Relaxed structures: CoNiAl2

Films of CoNiAl2 with (110) faces were cut to different thicknesses. Each has the bulk's composition, and bare surfaces. The in-plane lattice was held at the bulk's, and all atoms relaxed.

The (110) surface of CoNiAl2 (P4/mmm), 4.0 Å film, relaxed in PBEsol (Quantum ESPRESSO):
8
Lattice="5.7729 0 0 0 3.9887 0 0 0 14.9936" pbc="T T F"
Al 1.471 0 6.403
Al 4.302 0 6.403
Ni 0 1.994 6.615
Co 2.886 1.994 6.583
Ni 0 0 8.379
Co 2.886 0 8.41
Al 1.471 1.994 8.591
Al 4.302 1.994 8.591

The (110) surface of CoNiAl2 (P4/mmm), 6.0 Å film, relaxed in PBEsol (Quantum ESPRESSO):
12
Lattice="5.7729 0 0 0 3.9887 0 0 0 16.9872" pbc="T T F"
Al 1.468 0 6.395
Al 4.305 0 6.395
Ni 0 1.994 6.609
Co 2.886 1.994 6.575
Ni 0 0 8.494
Co 2.886 0 8.494
Al 1.484 1.994 8.494
Al 4.289 1.994 8.494
Ni 0 1.994 10.378
Co 2.886 1.994 10.412
Al 1.468 0 10.592
Al 4.305 0 10.592

The (110) surface of CoNiAl2 (P4/mmm), 8.0 Å film, relaxed in PBEsol (Quantum ESPRESSO):
16
Lattice="5.7729 0 0 0 3.9887 0 0 0 18.9808" pbc="T T F"
Al 1.468 0 6.389
Al 4.305 0 6.389
Ni 0 1.994 6.595
Co 2.886 1.994 6.576
Ni 0 0 8.514
Co 2.886 0 8.514
Al 1.478 1.994 8.485
Al 4.295 1.994 8.485
Al 1.478 0 10.496
Al 4.295 0 10.496
Ni 0 1.994 10.467
Co 2.886 1.994 10.467
Ni 0 0 12.386
Co 2.886 0 12.405
Al 1.468 1.994 12.592
Al 4.305 1.994 12.592
